Relaxed structures: Ga3ScAl2N6

Biaxial strain was applied to Ga3ScAl2N6 in the (0001) plane. Positive strain is tensile. The atoms and the rest of the lattice relaxed, so that the only stress is the imposed one.

Ga3ScAl2N6 (P31m), -0.5% biaxial strain in the (0001) plane, relaxed in PBEsol (Quantum ESPRESSO):
{"group": "P31m", "cell": {"a": 5.555, "c": 5.124}, "sites": [["Al", "2b", "1/3", "2/3", 0.9959], ["Ga", "3c", 0, 0.6584, 0.4994], ["N", "1a", 0, 0, 0.3996], ["N", "2b", "1/3", "2/3", 0.367], ["N", "3c", 0, 0.6393, 0.8801], ["Sc", "1a", 0, 0, 0.9861]]}

Ga3ScAl2N6 (P31m), +0.5% biaxial strain in the (0001) plane, relaxed in PBEsol (Quantum ESPRESSO):
{"group": "P31m", "cell": {"a": 5.611, "c": 5.086}, "sites": [["Al", "2b", "1/3", "2/3", 0.9947], ["Ga", "3c", 0, 0.3418, 0.4979], ["N", "1a", 0, 0, 0.4007], ["N", "2b", "1/3", "2/3", 0.3688], ["N", "3c", 0, 0.361, 0.8821], ["Sc", "1a", 0, 0, 0.9824]]}

Ga3ScAl2N6 (P31m), +1% biaxial strain in the (0001) plane, relaxed in PBEsol (Quantum ESPRESSO):
{"group": "P31m", "cell": {"a": 5.639, "c": 5.066}, "sites": [["Al", "2b", "1/3", "2/3", 0.994], ["Ga", "3c", 0, 0.3418, 0.4972], ["N", "1a", 0, 0, 0.4013], ["N", "2b", "1/3", "2/3", 0.3697], ["N", "3c", 0, 0.3611, 0.8831], ["Sc", "1a", 0, 0, 0.9805]]}

Ga3ScAl2N6 (P31m), +1% biaxial strain in the (0001) plane, other dimensions held, relaxed in PBEsol (Quantum ESPRESSO):
{"group": "P31m", "cell": {"a": 5.639, "c": 5.105}, "sites": [["Al", "2b", "1/3", "2/3", 0.9945], ["Ga", "3c", 0, 0.3418, 0.498], ["N", "1a", 0, 0, 0.4005], ["N", "2b", "1/3", "2/3", 0.3688], ["N", "3c", 0, 0.3608, 0.8821], ["Sc", "1a", 0, 0, 0.9824]]}
